Relaxed structures: InAlSeTe

The amount of Sb in InAlSeTe was varied, by putting it in place of one Se atom (next to 3 Al) in cells of 32 and 16 atoms. In each cell the atoms and the lattice relaxed.

Sb substituting for Se (next to 3 Al) in InAlSeTe (P3m1), 12.5% Sb, spin-polarized, relaxed in rev-vdW-DF2 (VASP):
{"group": "P3m1", "cell": {"a": 8.138, "c": 17.184}, "sites": [["Al", "1a", 0, 0, 0.1699], ["Al", "1c", "2/3", "1/3", 0.8359], ["Al", "3d", 0.1655, 0.3311, 0.8384], ["Al", "3d", 0.5, 0, 0.1708], ["In", "1a", 0, 0, 0.3258], ["In", "1c", "2/3", "1/3", 0.68], ["In", "3d", 0.1685, 0.3371, 0.6826], ["In", "3d", 0.5, 0.0001, 0.3266], ["Sb", "1a", 0, 0, 0.9129], ["Se", "1c", "2/3", "1/3", 0.4017], ["Se", "3d", 0.0005, 0.5002, 0.8926], ["Se", "3d", 0.1664, 0.3329, 0.4015], ["Te", "1a", 0, 0, 0.5912], ["Te", "1c", "2/3", "1/3", 0.0952], ["Te", "3d", 0.0005, 0.5002, 0.5878], ["Te", "3d", 0.1671, 0.3343, 0.0955]]}

Sb substituting for Se (next to 3 Al) in InAlSeTe (P3m1), 25% Sb, relaxed in rev-vdW-DF2 (VASP):
16
Lattice="2.0519 3.554 0 -4.1038 0 0 0 0 33.951" pbc="T T T"
Te 0 2.369 1.573
Al -2.052 1.185 2.856
In -2.052 1.185 5.535
Se 0 2.369 6.808
Te -2.052 1.185 9.976
In 0 2.369 11.55
Al 0 2.369 14.243
Sb -2.052 1.185 15.45
Te 0 2.369 18.562
Al -2.052 1.185 19.851
In -2.052 1.185 22.533
Se 0 2.369 23.809
Te -2.052 1.185 26.986
In 0 2.369 28.51
Al 0 2.369 31.176
Se -2.052 1.185 32.19
